Relaxed structures: K3FeO2

In K3FeO2, one O atom in 8 was replaced by N or S. All runs used one cell of 24 atoms, in which the atoms and the lattice relaxed.

K3FeO2 (P41212), spin-polarized, relaxed in PBEsol:
{"group": "P4_12_12", "cell": {"a": 6.045, "c": 14.303}, "sites": [["Fe", "4a", 0.0007, 0.9993, 0.75], ["K", "4a", 0.0186, 0.0186, 0], ["K", "8b", 0.0071, 0.4923, 0.625], ["O", "8b", 0.2042, 0.2074, 0.2463]]}

N substituting for O in K3FeO2 (P41212), 1 in 8, spin-polarized, relaxed in PBEsol:
24
Lattice="6.0594 0.0043 -0.0026 0.0042 6.0644 -0.0007 -0.0064 -0.0018 14.319" pbc="T T T"
K 0.079 0.059 0.032
O 1.787 4.266 0.037
K 3.072 0.046 1.769
K 5.977 3.036 1.765
N 1.158 1.169 3.566
K 2.823 3.241 3.574
O 4.812 4.812 3.572
Fe 0.018 6.016 3.585
K 3.063 0.047 5.385
K 5.973 3.036 5.39
K 0.073 0.059 7.14
O 1.781 4.267 7.124
O 4.266 1.776 7.232
Fe 3.017 3.017 7.169
K 0.028 3.043 8.955
K 3.058 6.019 8.953
O 1.257 1.232 10.734
K 3.109 2.946 10.737
O 4.832 4.807 10.738
Fe 0.016 6.052 10.74
K 0.028 3.041 12.524
K 3.058 6.019 12.522
O 4.267 1.775 14.247
Fe 3.018 3.015 14.305

S substituting for O in K3FeO2 (P41212), 1 in 8, spin-polarized, relaxed in PBEsol:
24
Lattice="6.1839 0.0673 -0.088 0.0673 6.0916 -0.0324 -0.2085 -0.0763 14.5522" pbc="T T T"
K 0.397 0.278 0.027
O 1.878 4.26 0.218
K 3.454 0.147 1.522
K 5.862 3.241 1.587
K 2.461 3.742 3.212
S 1.241 1.076 3.357
Fe 5.925 5.852 3.598
O 4.691 4.64 3.678
K 5.84 2.999 5.448
K 3.164 6.048 5.571
Fe 2.962 2.952 7.341
O 1.722 4.202 7.333
K 0.026 0.023 7.407
O 4.241 1.729 7.373
K -0.061 2.992 9.127
K 3.106 5.995 9.065
K 3.081 2.944 10.833
O 4.921 4.843 10.824
O 1.211 1.147 10.915
Fe 0.012 6.008 10.918
K 3.17 6.042 12.559
K -0.061 3.04 12.684
O 4.228 1.813 14.232
Fe 2.926 3.004 14.409
